Relaxed structures: Sn3Si7C2

Hydrostatic pressure was applied to Sn3Si7C2. The atoms and the lattice relaxed at each pressure.

Sn3Si7C2 (P3m1), at 2 GPa, relaxed in PBEsol (VASP):
{"group": "P3m1", "cell": {"a": 3.876, "c": 18.82}, "sites": [["C", "1a", 0, 0, 0.6009], ["C", "1c", "2/3", "1/3", 0.5864], ["Si", "1a", 0, 0, 0.1302], ["Si", "1a", 0, 0, 0.2534], ["Si", "1b", "1/3", "2/3", 0.4493], ["Si", "1b", "1/3", "2/3", 0.7747], ["Si", "1b", "1/3", "2/3", 0.8958], ["Si", "1c", "2/3", "1/3", 0.0905], ["Si", "1c", "2/3", "1/3", 0.4878], ["Sn", "1a", 0, 0, 0.7134], ["Sn", "1b", "1/3", "2/3", 0.3134], ["Sn", "1c", "2/3", "1/3", 0.9542]]}

Sn3Si7C2 (P3m1), at 4 GPa, relaxed in PBEsol (VASP):
{"group": "P3m1", "cell": {"a": 3.841, "c": 18.715}, "sites": [["C", "1a", 0, 0, 0.5997], ["C", "1c", "2/3", "1/3", 0.5871], ["Si", "1a", 0, 0, 0.1304], ["Si", "1a", 0, 0, 0.2533], ["Si", "1b", "1/3", "2/3", 0.4497], ["Si", "1b", "1/3", "2/3", 0.7745], ["Si", "1b", "1/3", "2/3", 0.8954], ["Si", "1c", "2/3", "1/3", 0.0906], ["Si", "1c", "2/3", "1/3", 0.4883], ["Sn", "1a", 0, 0, 0.7122], ["Sn", "1b", "1/3", "2/3", 0.3142], ["Sn", "1c", "2/3", "1/3", 0.9546]]}

Sn3Si7C2 (P3m1), at 6 GPa, relaxed in PBEsol (VASP):
{"group": "P3m1", "cell": {"a": 3.81, "c": 18.607}, "sites": [["C", "1a", 0, 0, 0.5982], ["C", "1c", "2/3", "1/3", 0.5881], ["Si", "1a", 0, 0, 0.1306], ["Si", "1a", 0, 0, 0.2535], ["Si", "1b", "1/3", "2/3", 0.4503], ["Si", "1b", "1/3", "2/3", 0.7742], ["Si", "1b", "1/3", "2/3", 0.8949], ["Si", "1c", "2/3", "1/3", 0.0907], ["Si", "1c", "2/3", "1/3", 0.4889], ["Sn", "1a", 0, 0, 0.7109], ["Sn", "1b", "1/3", "2/3", 0.315], ["Sn", "1c", "2/3", "1/3", 0.9549]]}

Sn3Si7C2 (P3m1), at 8 GPa, relaxed in PBEsol (VASP):
{"group": "P3m1", "cell": {"a": 3.782, "c": 18.514}, "sites": [["C", "1a", 0, 0, 0.5972], ["C", "1c", "2/3", "1/3", 0.5887], ["Si", "1a", 0, 0, 0.1307], ["Si", "1a", 0, 0, 0.2535], ["Si", "1b", "1/3", "2/3", 0.4506], ["Si", "1b", "1/3", "2/3", 0.7739], ["Si", "1b", "1/3", "2/3", 0.8946], ["Si", "1c", "2/3", "1/3", 0.0907], ["Si", "1c", "2/3", "1/3", 0.4894], ["Sn", "1a", 0, 0, 0.7101], ["Sn", "1b", "1/3", "2/3", 0.3156], ["Sn", "1c", "2/3", "1/3", 0.9552]]}
